Relaxed structures: BaO2

Biaxial strain was applied to BaO2 in the (110) plane. Positive strain is tensile. The atoms and the rest of the lattice relaxed, so that the only stress is the imposed one.

BaO2 (I4/mmm), relaxed in vdW-DF-cx (SIESTA):
{"group": "I4/mmm", "cell": {"a": 3.798, "c": 6.859}, "sites": [["Ba", "2a", 0, 0, 0], ["O", "4e", 0, 0, 0.3901]]}

BaO2 (I4/mmm), -2% biaxial strain in the (110) plane, relaxed in PBE (VASP):
{"group": "Fmmm", "cell": {"a": 5.313, "b": 5.496, "c": 6.785}, "sites": [["Ba", "4a", 0, 0, 0], ["O", "8i", 0, 0, 0.3899]]}

BaO2 (I4/mmm), -2% biaxial strain in the (110) plane, relaxed in vdW-DF-cx (SIESTA):
{"group": "Fmmm", "cell": {"a": 5.264, "b": 5.426, "c": 6.722}, "sites": [["Ba", "4a", 0, 0, 0], ["O", "8i", 0, 0, 0.3884]]}

BaO2 (I4/mmm), -1% biaxial strain in the (110) plane, relaxed in PBE (VASP):
{"group": "Fmmm", "cell": {"a": 5.368, "b": 5.459, "c": 6.854}, "sites": [["Ba", "4a", 0, 0, 0], ["O", "8i", 0, 0, 0.3908]]}

BaO2 (I4/mmm), -1% biaxial strain in the (110) plane, relaxed in vdW-DF-cx (SIESTA):
{"group": "Fmmm", "cell": {"a": 5.318, "b": 5.398, "c": 6.791}, "sites": [["Ba", "4a", 0, 0, 0], ["O", "8i", 0, 0, 0.3893]]}

BaO2 (I4/mmm), +1% biaxial strain in the (110) plane, relaxed in PBE (VASP):
{"group": "Fmmm", "cell": {"a": 5.389, "b": 5.476, "c": 6.992}, "sites": [["Ba", "4a", 0, 0, 0], ["O", "8i", 0, 0, 0.3926]]}

BaO2 (I4/mmm), +1% biaxial strain in the (110) plane, relaxed in vdW-DF-cx (SIESTA):
{"group": "Fmmm", "cell": {"a": 5.347, "b": 5.425, "c": 6.928}, "sites": [["Ba", "4a", 0, 0, 0], ["O", "8i", 0, 0, 0.391]]}

BaO2 (I4/mmm), +2% biaxial strain in the (110) plane, relaxed in PBE (VASP):
{"group": "Fmmm", "cell": {"a": 5.358, "b": 5.53, "c": 7.062}, "sites": [["Ba", "4a", 0, 0, 0], ["O", "8i", 0, 0, 0.3935]]}

BaO2 (I4/mmm), +2% biaxial strain in the (110) plane, relaxed in vdW-DF-cx (SIESTA):
{"group": "Fmmm", "cell": {"a": 5.323, "b": 5.479, "c": 6.996}, "sites": [["Ba", "4a", 0, 0, 0], ["O", "8i", 0, 0, 0.3919]]}

BaO2 (I4/mmm), +2% biaxial strain in the (110) plane, other dimensions held, relaxed in PBE (VASP):
{"group": "Fmmm", "cell": {"a": 5.422, "b": 5.53, "c": 7.062}, "sites": [["Ba", "4a", 0, 0, 0], ["O", "8i", 0, 0, 0.3935]]}

BaO2 (I4/mmm), +2% biaxial strain in the (110) plane, other dimensions held, relaxed in vdW-DF-cx (SIESTA):
{"group": "Fmmm", "cell": {"a": 5.371, "b": 5.479, "c": 6.996}, "sites": [["Ba", "4a", 0, 0, 0], ["O", "8i", 0, 0, 0.3918]]}
